Crystal record: Fe2CTe (Pmc21)

The starting structure is that of MnP (Pnma), with Mn replaced by Fe and P replaced by equal parts of C and Te in one ordered arrangement.

Structure relaxed by PBEsol in the program VASP. Also run on that structure: SCAN (GPAW). Relaxed separately: the machine-learned potential PET-OMat-S.

Computing times, on virtual CPUs of a shared server
Method | k-points | One run
PBEsol (VASP) | 13×6×8 | not given
SCAN (GPAW) | 13×6×8 | 13 min on 8 CPUs
PET-OMat-S | n/a | under 1 s on 1 CPU
One run is the wall time to compute the 8-atom cell from scratch, at fixed geometry with those k-points, plus any analysis of its bands, orbitals and charges, which differs between methods.

A machine-learned potential finds that this structure, once disturbed, distorts and gains at least 30 meV per atom. The density of states is a broadened average over interpolated bands, and can be 20% or more from the value at the Fermi level itself. The formation energy's elemental references include diamond-cubic C. The spins were started parallel, and another order may lie lower.

Orthorhombic, Pmc21 (No. 26), with a = 3.037 Å, b = 6.411 Å, c = 5.026 Å
C 2a (0, 0.400, 0.266)
Fe 2b (1/2, 0.469, 0.482), 2a (0, 0.139, 0.429)
Te 2b (1/2, 0.167, 0.823)

Formation energy (eV/atom): PBEsol gives 0.398, PET-OMat-S gives 0.440
Spin moment per atom (μB): PBEsol gives 0.22, SCAN gives 0.47
Volume per atom (Å³): PBEsol gives 12.23, PET-OMat-S gives 12.87
Bulk modulus (GPa): PET-OMat-S gives 102
Density of states at E_F (states/eV per atom): PBEsol gives 0.80, SCAN gives 0.38

It has no band gap in PBEsol, and the states at the Fermi level are mainly Fe d. In Quantum ESPRESSO, PBEsol gives a formation energy of 0.457 eV/atom.

At 0 K, PET-OMat-S finds it unstable, with imaginary vibration in a supercell of 32 atoms (down to 85i cm⁻¹). In PBEsol it is unstable against its elements.